Computed properties of Ta2TiRh9 (P-3m1)

Ta2TiRh9 was modelled from TaRh3 (Pm-3m) by replacing 33.3% of the Ta by Zr in an ordered pattern, then replacing Zr by Ti.

How was it computed?
Our DFT code relaxed the cell in r2SCAN, with our DFT code's soft PAW datasets, plane waves to 500 eV, Gaussian smearing of 0.1 eV. That geometry also served for optB88-vdW (VASP). A copy was also relaxed with PBEsol (our DFT code) and the machine-learned potential PET-OMat-S.

Computing times, on virtual CPUs of a shared AMD EPYC server
Method | k-points | One run
r2SCAN (our DFT code) | 7×7×5 | 63 s on 1 CPU
PBEsol (our DFT code) | 7×7×5 | 45 s on 1 CPU
optB88-vdW (VASP) | 7×7×5 | not given
r2SCAN+rVV10 (our DFT code) | 7×7×5 | 37 s on 1 CPU
PET-OMat-S | n/a | under 1 s on 1 CPU
One run is the wall time to compute the 12-atom cell from scratch, at fixed geometry with those k-points, plus any analysis of its bands, orbitals and charges, which differs between methods.

The density of states is a broadened average over interpolated bands, and can be 20% or more from the value at the Fermi level itself.

What does the calculation predict?
Formation energy (eV/atom): r2SCAN gives −0.663, PBEsol gives −0.635, PET-OMat-S gives −0.619
Volume per atom (Å³): r2SCAN gives 14.27, PBEsol gives 14.06, PET-OMat-S gives 14.59
Bulk modulus (GPa): PBEsol gives 283, PET-OMat-S gives 239
Density of states within 0.4 eV of E_F (states/eV per atom): r2SCAN gives 0.62, PBEsol gives 0.67, optB88-vdW gives 0.69
Shear modulus (GPa): PBEsol gives 164, PET-OMat-S gives 143
Debye temperature from elasticity (K): PBEsol gives 483, PET-OMat-S gives 454

It has no band gap in r2SCAN, and the states at the Fermi level are mainly Rh d.

What is known of its stability?
At 0 K, r2SCAN finds no imaginary vibration at the zone centre.

Where are the atoms?
The crystal is trigonal (P-3m1). Its primitive cell in POSCAR format:
Ta2TiRh9
1.0
2.7227 0 4.7158
5.4454 0 0
0 6.667 0
Rh Ti Ta
9 1 2
Direct
0 0.5 0
0.3326 0.8337 0.3325
0.6674 0.1663 0.6675
0.5 0 0
0.8337 0.3326 0.3325
0.1663 0.6674 0.6675
0.1663 0.1663 0.6675
0.5 0.5 0
0.8337 0.8337 0.3325
0 0 0
0.3333 0.3333 0.3345
0.6667 0.6667 0.6655